Relaxed structures: Mo3P

A uniaxial stress strained Mo3P along [001]. Positive strain is tensile. The atoms and the rest of the lattice relaxed, so that the only stress is the imposed one.

Mo3P (I-42m), -0.75% uniaxial strain along [001], relaxed in PBEsol:
{"group": "I-42m", "cell": {"a": 9.76, "c": 4.764}, "sites": [["Mo", "8f", 0, 0.3553, 0], ["Mo", "8i", 0.0925, 0.0925, 0.7671], ["Mo", "8i", 0.2012, 0.2012, 0.2659], ["P", "8g", 0, 0.2916, 0.5]]}

Mo3P (I-42m), -1.5% uniaxial strain along [001], relaxed in PBEsol:
{"group": "I-42m", "cell": {"a": 9.784, "c": 4.728}, "sites": [["Mo", "8f", 0, 0.3555, 0], ["Mo", "8i", 0.0925, 0.0925, 0.7668], ["Mo", "8i", 0.2012, 0.2012, 0.2648], ["P", "8g", 0, 0.2915, 0.5]]}

Mo3P (I-42m), -2.25% uniaxial strain along [001], relaxed in PBEsol:
{"group": "I-42m", "cell": {"a": 9.808, "c": 4.692}, "sites": [["Mo", "8f", 0, 0.3557, 0], ["Mo", "8i", 0.0926, 0.0926, 0.7666], ["Mo", "8i", 0.2012, 0.2012, 0.2636], ["P", "8g", 0, 0.2913, 0.5]]}

Mo3P (I-42m), -2.25% uniaxial strain along [001], other dimensions held, relaxed in PBEsol:
{"group": "I-42m", "cell": {"a": 9.737, "c": 4.692}, "sites": [["Mo", "8f", 0, 0.3557, 0], ["Mo", "8i", 0.0925, 0.0925, 0.7667], ["Mo", "8i", 0.2015, 0.2015, 0.2635], ["P", "8g", 0, 0.2914, 0.5]]}
